Relaxed structures from a DFT study of Si on Ti's site in PbTiO3 (P4mm)

They can include metastable forms and reference structures, such as a clean host or a free molecule. Learned potentials proposed many of the starting structures, and made any amorphous part.

A periodic cell (O36Pb12SiTi11, charge +1, net moment 1 μB), relaxed in HSE06:
60
Lattice="7.6846 -3.8423 4.4826 3.8423 7.6846 -4.4826 -3.8423 7.6846 4.4826" pbc="T T T"
Pb 3.886 7.726 -4.37
O 3.893 5.814 -2.824
Ti 5.787 5.767 -2.333
O 1.94 1.921 -0.741
O 1.985 5.694 -0.645
O 5.762 5.759 -0.615
O 1.961 9.602 -0.63
Pb 0.036 3.78 0.123
Pb 3.821 3.87 0.061
Pb 7.706 3.861 0.132
Pb 0.032 7.671 0.127
Pb 3.892 7.738 0.119
Pb 7.644 7.706 0.122
Pb 0.035 11.543 0.108
Pb 3.879 11.471 0.109
O 0.022 9.606 1.613
O 5.679 0.063 1.666
O 0.12 1.914 1.729
O 7.701 1.93 1.717
O 5.696 3.794 1.682
O 9.637 3.856 1.664
O 0.05 5.681 1.659
O 3.817 5.705 1.681
O 7.676 5.723 1.709
O 1.907 7.662 1.735
O 5.743 7.666 1.707
O 3.826 9.603 1.714
O 1.913 11.551 1.721
O 1.946 0.184 1.751
O 3.563 1.948 1.833
O 1.978 3.606 1.771
Ti 9.66 1.92 2.117
Ti 9.61 5.762 2.14
Si 1.806 1.887 2.234
Ti 5.856 1.923 2.158
Ti 5.747 5.746 2.152
Ti 1.94 5.777 2.152
Ti 1.907 9.615 2.166
Ti 5.759 9.612 2.152
O 5.793 -1.913 3.844
O -1.877 5.82 3.822
O 1.8 1.89 3.873
O 5.803 1.896 3.872
O 1.904 5.774 3.869
O 5.749 5.756 3.869
O 1.856 9.618 3.886
O 5.769 9.628 3.867
Pb -0.051 7.657 4.546
Pb 3.795 3.791 4.574
Pb 3.852 7.689 4.587
O 5.777 -0.03 6.15
O 5.786 3.817 6.103
O 3.817 5.803 6.117
O 5.799 7.713 6.092
O 3.842 1.903 6.156
O 1.908 3.855 6.165
O -0.018 5.809 6.15
Ti 5.768 5.759 6.522
Ti 5.782 1.915 6.583
Ti 1.914 5.78 6.604

A periodic cell (O36Pb12SiTi11, charge +2), relaxed in DD-RSH-CAM:
60
Lattice="7.6846 -3.8423 4.4826 3.8423 7.6846 -4.4826 -3.8423 7.6846 4.4826" pbc="T T T"
Pb 3.913 7.72 -4.091
O 3.907 5.86 -2.823
Ti 5.835 5.711 -2.263
O 1.952 5.744 -0.584
O 5.78 5.768 -0.567
O 1.972 9.601 -0.589
Pb 0.056 7.68 0.144
Pb 7.654 7.723 0.138
Pb 3.907 11.427 0.145
Pb 0.045 3.803 0.201
Pb 3.846 3.833 0.239
Pb 7.745 3.831 0.177
Pb 3.915 7.726 0.188
Pb 0.009 11.528 0.205
O 9.752 3.869 1.647
O 5.831 -0.022 1.72
O 1.89 0.161 1.699
O 0.156 1.88 1.696
O 7.747 1.965 1.714
O 1.924 3.637 1.734
O 5.751 3.813 1.704
O 3.853 5.71 1.73
O 7.748 5.704 1.722
O 5.826 7.705 1.746
O 3.703 1.874 1.761
O 0.004 5.76 1.756
O 1.962 7.681 1.759
O -0.004 9.56 1.765
O 3.893 9.647 1.767
O 1.903 11.543 1.768
Ti 5.776 1.896 2.149
Ti 5.863 9.674 2.138
Si 1.947 1.923 2.189
Ti 9.62 1.879 2.199
Ti 1.922 5.791 2.169
Ti 5.8 5.762 2.169
Ti 9.62 5.811 2.195
Ti 1.918 9.592 2.225
O -2.309 9.182 3.745
O 6.189 -2.261 3.802
O 1.904 1.898 3.808
O 5.779 1.89 3.836
O -2.241 6.16 3.813
O 6.146 9.939 3.822
O 1.944 5.77 3.864
O 5.828 5.765 3.866
O 1.922 9.576 3.929
Pb 3.82 3.786 4.402
Pb 3.827 7.677 4.626
Pb -0.025 7.689 4.682
O 3.869 1.921 6.014
O 1.959 3.844 6.021
O 5.765 3.817 5.992
O 3.863 5.756 5.98
O 5.799 -0.001 6.245
O 5.807 7.683 6.231
O 0.025 5.788 6.268
Ti 5.71 5.654 6.549
Ti 5.726 2.002 6.6
Ti 2.034 5.691 6.59

A periodic cell (O36Pb12SiTi11), relaxed in DD-RSH-CAM:
60
Lattice="7.6846 -3.8423 4.4826 3.8423 7.6846 -4.4826 -3.8423 7.6846 4.4826" pbc="T T T"
Pb 3.898 7.736 -4.313
O 3.872 5.797 -2.811
Ti 5.775 5.78 -2.328
O 1.929 1.918 -0.741
O 1.937 5.724 -0.652
O 5.774 5.797 -0.631
O 1.971 9.609 -0.643
Pb 3.877 7.713 0.133
Pb 7.643 7.709 0.134
Pb 3.871 11.497 0.129
Pb 0.026 11.554 0.149
Pb 0.051 3.785 0.168
Pb 3.786 3.797 0.167
Pb 7.683 3.851 0.177
Pb 0.025 7.663 0.151
O 0.018 9.606 1.63
O 5.733 0.025 1.676
O 1.924 0.161 1.724
O 0.16 1.92 1.72
O 3.684 1.922 1.729
O 7.675 1.934 1.697
O 1.921 3.682 1.721
O 5.732 3.824 1.688
O 9.635 3.863 1.681
O 0.024 5.725 1.659
O 3.822 5.723 1.691
O 7.689 5.743 1.713
O 1.916 7.67 1.702
O 5.747 7.677 1.693
O 3.837 9.603 1.693
O 1.919 11.543 1.705
Ti 5.729 1.92 2.148
Ti 9.616 1.922 2.124
Ti 1.928 5.743 2.147
Ti 9.629 5.771 2.142
Si 1.92 1.92 2.189
Ti 5.756 5.754 2.157
Ti 1.912 9.607 2.154
Ti 5.76 9.609 2.162
O 5.795 -1.915 3.847
O 1.922 1.922 3.812
O 5.726 1.911 3.842
O 1.918 5.728 3.842
O -1.901 5.798 3.833
O 5.755 5.758 3.859
O 1.883 9.607 3.862
O 5.759 9.614 3.862
Pb 3.783 3.788 4.584
Pb -0.061 7.732 4.647
Pb 3.824 7.702 4.628
O 5.778 3.819 6.121
O 3.82 5.781 6.13
O 5.777 7.706 6.114
O 5.793 -0.021 6.17
O 3.839 1.903 6.166
O 1.906 3.844 6.167
O -0.016 5.801 6.176
Ti 5.756 5.753 6.53
Ti 5.776 1.918 6.609
Ti 1.916 5.774 6.622

A periodic cell (O36Pb12SiTi11, charge +1, net moment 1 μB), relaxed in DD-RSH-CAM:
60
Lattice="7.6846 -3.8423 4.4826 3.8423 7.6846 -4.4826 -3.8423 7.6846 4.4826" pbc="T T T"
Pb 3.885 7.731 -4.354
O 3.894 5.814 -2.831
Ti 5.78 5.768 -2.33
O 1.935 1.915 -0.763
O 2.003 5.679 -0.656
O 5.756 5.756 -0.626
O 1.952 9.603 -0.644
Pb 3.802 3.872 0.093
Pb 7.711 3.863 0.141
Pb 0.042 7.671 0.138
Pb 3.884 7.739 0.125
Pb 7.651 7.707 0.138
Pb 0.044 11.538 0.119
Pb 3.87 11.474 0.116
Pb 0.042 3.787 0.151
O 0.024 9.603 1.617
O 5.695 0.066 1.667
O 1.934 0.207 1.747
O 0.111 1.916 1.73
O 7.718 1.925 1.719
O 5.701 3.783 1.691
O 9.635 3.856 1.661
O 0.046 5.697 1.66
O 3.817 5.7 1.692
O 7.679 5.724 1.701
O 1.909 7.66 1.742
O 5.741 7.666 1.7
O 3.83 9.604 1.71
O 1.913 11.554 1.725
O 1.948 3.603 1.757
O 3.564 1.919 1.879
Ti 9.671 1.922 2.119
Ti 5.75 5.742 2.146
Ti 9.606 5.762 2.138
Si 1.781 1.903 2.239
Ti 5.894 1.917 2.166
Ti 1.931 5.774 2.154
Ti 1.91 9.615 2.165
Ti 5.762 9.61 2.15
O 5.783 -1.919 3.819
O -1.873 5.838 3.808
O 1.764 1.898 3.862
O 5.826 1.899 3.869
O 1.897 5.773 3.858
O 5.749 5.757 3.85
O 1.867 9.617 3.869
O 5.771 9.625 3.852
Pb 3.796 3.799 4.586
Pb -0.041 7.643 4.555
Pb 3.86 7.676 4.592
O 3.842 1.909 6.148
O 5.788 3.818 6.098
O 3.818 5.799 6.11
O 5.806 7.713 6.089
O 5.774 -0.028 6.153
O 1.902 3.853 6.159
O -0.025 5.817 6.156
Ti 5.768 5.759 6.514
Ti 5.783 1.915 6.581
Ti 1.915 5.782 6.593
